Relaxed structures: PtTe

In PtTe, every Pt atom was replaced by Ni, Pd or Sn. Each began in the structure of PtTe, and the atoms and the lattice relaxed within its symmetry.

NiTe (R-3m), unstable to distortion according to a learned potential, relaxed in PBE+D3(BJ) (VASP):
{"group": "R-3m", "cell": {"a": 3.797, "c": 18.415}, "sites": [["Ni", "6c", 0, 0, 0.3631], ["Te", "6c", 0, 0, 0.0933]]}

PdTe (R-3m), relaxed in PBE+D3(BJ) (VASP):
{"group": "R-3m", "cell": {"a": 4.003, "c": 19.002}, "sites": [["Pd", "6c", 0, 0, 0.3696], ["Te", "6c", 0, 0, 0.1004]]}

SnTe (R-3m), relaxed in PBE+D3(BJ) (VASP):
{"group": "R-3m", "cell": {"a": 4.319, "c": 23.924}, "sites": [["Sn", "6c", 0, 0, 0.3771], ["Te", "6c", 0, 0, 0.1098]]}

SnTe (R-3m), held on the lattice of PtTe, relaxed in PBE+D3(BJ) (VASP):
{"group": "R-3m", "cell": {"a": 3.965, "c": 19.67}, "sites": [["Sn", "6c", 0, 0, 0.374], ["Te", "6c", 0, 0, 0.1188]]}
